Relaxed structures from a DFT study of C on O's site in HfO2 (Pca21)

They can include metastable forms and reference structures, such as a clean host or a free molecule. Learned potentials proposed many of the starting structures, and made any amorphous part.

A periodic cell (CHf32O63, charge -2), relaxed in DD-RSH-CAM:
96
Lattice="10.4923 0 0 5.2462 -10.0601 0 5.2462 0 -10.1175" pbc="T T T"
Hf 10.664 -8.877 -10.086
Hf 15.908 -8.883 -10.098
Hf 18.536 -6.212 -10.092
Hf 15.901 -3.855 -10.084
Hf 8.046 -1.171 -10.094
Hf 13.288 -1.2 -10.077
O 11.901 -5.194 -8.954
O 14.536 -4.888 -8.864
O 9.282 -4.818 -8.855
O 11.932 -0.153 -8.85
O 14.551 -9.899 -8.845
O 19.793 -9.87 -8.844
O 17.159 -5.206 -8.839
O 6.675 -0.177 -8.846
O 11.231 -2.805 -8.403
O 11.216 -7.893 -8.302
O 16.443 -7.881 -8.317
O 8.542 -7.219 -8.342
O 13.834 -7.229 -8.341
O 5.959 -2.862 -8.297
O 8.579 -2.174 -8.313
O 13.852 -2.161 -8.322
Hf 12.942 -8.873 -7.553
Hf 18.197 -8.869 -7.574
Hf 10.367 -6.162 -7.552
Hf 15.573 -6.2 -7.576
Hf 7.716 -3.866 -7.577
Hf 5.059 -1.192 -7.571
Hf 10.339 -1.199 -7.567
Hf 12.892 -3.932 -7.526
O 9.063 -9.891 -6.324
O 14.322 -9.89 -6.318
O 6.471 -5.229 -6.327
C 11.747 -5.241 -6.301
O 9.025 -4.877 -6.318
O 14.429 -4.792 -6.328
O 6.452 -0.204 -6.322
O 11.675 -0.146 -6.323
O 7.129 -7.883 -5.782
O 9.724 -7.28 -5.793
O 15.005 -7.211 -5.817
O 7.152 -2.862 -5.782
O 12.373 -2.734 -5.821
O 4.547 -2.152 -5.754
O 9.755 -2.196 -5.825
O 12.435 -7.971 -5.717
Hf 10.672 -8.89 -5.05
Hf 15.884 -8.871 -5.057
Hf 8.043 -6.22 -5.056
Hf 13.243 -6.153 -5.085
Hf 5.418 -3.864 -5.066
Hf 10.701 -3.9 -5.066
Hf 8.046 -1.188 -5.059
Hf 13.282 -1.158 -5.043
O 9.289 -9.866 -3.776
O 14.531 -9.889 -3.791
O 6.651 -5.212 -3.817
O 9.283 -4.876 -3.793
O 14.519 -4.838 -3.793
O 6.664 -0.201 -3.781
O 11.904 -0.167 -3.79
O 11.918 -5.21 -3.682
O 5.956 -7.878 -3.261
O 5.959 -2.857 -3.252
O 8.595 -2.188 -3.269
O 11.194 -7.891 -3.247
O 8.576 -7.206 -3.235
O 13.829 -7.222 -3.202
O 11.234 -2.834 -3.215
O 3.337 -2.166 -3.249
Hf 7.698 -8.882 -2.518
Hf 12.942 -8.887 -2.516
Hf 5.052 -6.208 -2.536
Hf 10.337 -6.198 -2.514
Hf 7.699 -3.867 -2.546
Hf 12.945 -3.839 -2.491
Hf 5.081 -1.176 -2.523
Hf 10.323 -1.18 -2.515
O 9.067 -9.877 -1.254
O 14.309 -9.89 -1.253
O 6.455 -5.209 -1.313
O 3.832 -4.858 -1.26
O 9.075 -4.846 -1.268
O 1.201 -0.178 -1.256
O 6.433 -0.174 -1.254
O 11.687 -5.202 -1.216
O 7.164 -2.844 -0.77
O 7.157 -7.887 -0.728
O 12.4 -7.879 -0.727
O 4.547 -7.202 -0.713
O 9.788 -7.212 -0.732
O 1.915 -2.853 -0.689
O 4.525 -2.178 -0.745
O 9.788 -2.179 -0.723
Hf 8.043 -6.207 -0.004
Hf 5.427 -3.859 -0.015

A periodic cell (CHf32O63, charge -1, net moment 1 μB), relaxed in DD-RSH-CAM:
96
Lattice="10.4923 0 0 5.2462 -10.0601 0 5.2462 0 -10.1175" pbc="T T T"
Hf 10.665 -8.888 -10.095
Hf 15.903 -8.879 -10.105
Hf 13.286 -6.198 -10.097
Hf 15.903 -3.856 -10.109
Hf 10.669 -3.847 -10.102
Hf 8.039 -1.179 -10.104
Hf 13.283 -1.184 -10.092
O 14.536 -9.887 -8.85
O 19.783 -9.881 -8.85
O 17.149 -5.209 -8.859
O 14.534 -4.863 -8.863
O 9.265 -4.832 -8.866
O 11.916 -0.165 -8.851
O 11.9 -5.202 -8.848
O 6.669 -0.184 -8.848
O 11.225 -2.816 -8.359
O 11.202 -7.908 -8.299
O 16.439 -7.887 -8.316
O 8.529 -7.22 -8.339
O 13.83 -7.213 -8.313
O 5.957 -2.858 -8.316
O 8.582 -2.176 -8.317
O 13.837 -2.167 -8.308
Hf 12.945 -8.878 -7.558
Hf 18.189 -8.884 -7.573
Hf 10.3 -6.208 -7.595
Hf 15.581 -6.194 -7.59
Hf 7.704 -3.86 -7.585
Hf 5.073 -1.183 -7.576
Hf 10.33 -1.176 -7.582
Hf 12.935 -3.862 -7.508
O 9.075 -9.885 -6.325
O 14.33 -9.888 -6.324
C 11.745 -5.309 -6.313
O 6.473 -5.225 -6.325
O 9.028 -4.863 -6.324
O 14.426 -4.807 -6.327
O 6.453 -0.203 -6.322
O 11.688 -0.162 -6.321
O 7.147 -7.89 -5.779
O 9.742 -7.25 -5.789
O 15.043 -7.213 -5.806
O 7.155 -2.854 -5.787
O 12.386 -2.761 -5.797
O 4.542 -2.165 -5.769
O 9.761 -2.176 -5.812
O 12.462 -7.987 -5.7
Hf 8.039 -6.212 -5.052
Hf 13.331 -6.204 -5.076
Hf 5.429 -3.857 -5.058
Hf 10.657 -3.846 -5.079
Hf 8.035 -1.171 -5.056
Hf 10.678 -8.88 -5.048
Hf 15.905 -8.886 -5.048
Hf 13.295 -1.151 -5.039
O 9.292 -9.871 -3.78
O 14.533 -9.889 -3.792
O 6.658 -5.211 -3.792
O 11.901 -5.222 -3.787
O 9.282 -4.855 -3.801
O 14.533 -4.852 -3.795
O 6.66 -0.199 -3.78
O 11.911 -0.17 -3.787
O 5.959 -7.88 -3.251
O 3.34 -2.175 -3.252
O 8.591 -2.185 -3.267
O 11.195 -7.894 -3.24
O 8.577 -7.203 -3.241
O 13.839 -7.213 -3.202
O 5.962 -2.856 -3.249
O 11.217 -2.844 -3.246
Hf 7.701 -8.877 -2.511
Hf 12.941 -8.886 -2.518
Hf 5.073 -6.205 -2.511
Hf 10.326 -6.199 -2.533
Hf 7.702 -3.857 -2.528
Hf 12.941 -3.857 -2.532
Hf 5.08 -1.177 -2.518
Hf 10.324 -1.179 -2.516
O 9.07 -9.882 -1.258
O 14.314 -9.885 -1.258
O 6.459 -5.208 -1.258
O 11.694 -5.205 -1.264
O 3.83 -4.853 -1.271
O 9.077 -4.848 -1.268
O 1.203 -0.179 -1.259
O 6.444 -0.178 -1.254
O 7.158 -7.883 -0.717
O 12.396 -7.882 -0.729
O 4.544 -7.199 -0.698
O 9.778 -7.202 -0.725
O 1.911 -2.856 -0.724
O 7.162 -2.847 -0.745
O 4.532 -2.178 -0.729
O 9.78 -2.177 -0.727
Hf 13.278 -6.206 -0.001

A periodic cell (CHf32O63, charge +5, atomic moments summing to 0.7 μB), relaxed in r2SCAN:
96
Lattice="10.4923 0 0 5.2462 -10.0601 0 5.2462 0 -10.1175" pbc="T T T"
Hf 15.932 -8.895 -10.095
Hf 10.598 -3.723 -10.114
Hf 8.027 -1.148 -10.113
O 14.447 -4.873 -8.859
O 14.523 -9.859 -8.81
O 19.805 -9.754 -8.832
O 17.14 -5.188 -8.835
O 9.308 -4.834 -8.831
O 11.893 -0.194 -8.849
O 6.641 -0.09 -8.828
O 5.952 -2.804 -8.359
O 8.62 -2.189 -8.362
O 13.85 -2.063 -8.392
O 16.345 -7.873 -8.275
O 11.35 -7.568 -8.319
O 8.492 -7.228 -8.288
C 12.33 -6.602 -8.288
O 11.33 -2.981 -8.323
O 13.578 -7.15 -8.217
Hf 7.644 -3.777 -7.566
Hf 10.357 -1.247 -7.613
Hf 5.06 -1.119 -7.629
Hf 13.015 -9.089 -7.453
Hf 18.13 -8.934 -7.541
Hf 15.606 -6.148 -7.522
O 11.983 -5.543 -7.528
Hf 9.908 -6.191 -7.411
Hf 13.177 -3.593 -7.363
O 9.082 -9.911 -6.307
O 14.35 -9.948 -6.279
O 6.452 -0.202 -6.311
O 11.7 -0.243 -6.31
O 6.393 -5.209 -6.247
O 14.264 -4.952 -6.242
O 8.976 -4.841 -6.24
O 14.797 -2.379 -6.02
O 9.703 -2.199 -5.898
O 12.379 -7.875 -5.815
O 15.019 -7.295 -5.81
O 7.053 -2.813 -5.81
O 7.152 -7.918 -5.747
O 9.722 -7.205 -5.675
O 12.25 -2.937 -5.698
Hf 10.666 -8.898 -5.022
Hf 15.927 -8.922 -5.016
Hf 5.37 -3.843 -5
Hf 8.022 -1.205 -5.028
Hf 13.268 -1.176 -5.024
Hf 13.387 -6.345 -4.912
Hf 7.942 -6.24 -4.906
Hf 10.444 -3.601 -4.72
O 11.857 -5.172 -4.027
O 9.27 -9.882 -3.797
O 14.502 -9.901 -3.764
O 9.236 -4.915 -3.756
O 6.657 -0.193 -3.784
O 11.9 -0.216 -3.767
O 6.641 -5.2 -3.658
O 14.559 -4.891 -3.73
O 8.78 -2.354 -3.445
O 11.26 -7.866 -3.294
O 6.012 -2.789 -3.295
O 3.409 -2.221 -3.324
O 5.969 -7.881 -3.241
O 13.884 -7.213 -3.159
O 8.585 -7.199 -3.143
O 11.268 -2.817 -3.093
Hf 10.389 -6.202 -2.587
Hf 7.711 -8.894 -2.503
Hf 12.937 -8.896 -2.494
Hf 13.007 -3.874 -2.546
Hf 7.688 -3.807 -2.487
Hf 5.088 -1.135 -2.527
Hf 10.344 -1.106 -2.47
Hf 5.129 -6.207 -2.413
O 14.37 -9.83 -1.257
O 11.765 -5.227 -1.337
O 9.174 -4.763 -1.315
O 6.479 -0.161 -1.27
O 9.096 -9.852 -1.246
O 3.869 -4.804 -1.238
O 1.23 -0.174 -1.241
O 6.506 -5.18 -1.038
O 7.13 -2.767 -0.785
O 7.169 -7.863 -0.722
O 12.416 -7.882 -0.697
O 9.848 -7.189 -0.735
O 1.952 -2.856 -0.714
O 4.528 -2.117 -0.739
O 9.768 -2.143 -0.738
O 4.543 -7.171 -0.648
Hf 8.207 -6.18 -0.214
Hf 5.418 -8.874 -0.051
Hf 13.267 -6.173 -0.015
Hf 10.703 -3.818 -0.032
Hf 8.046 -1.127 -0.025
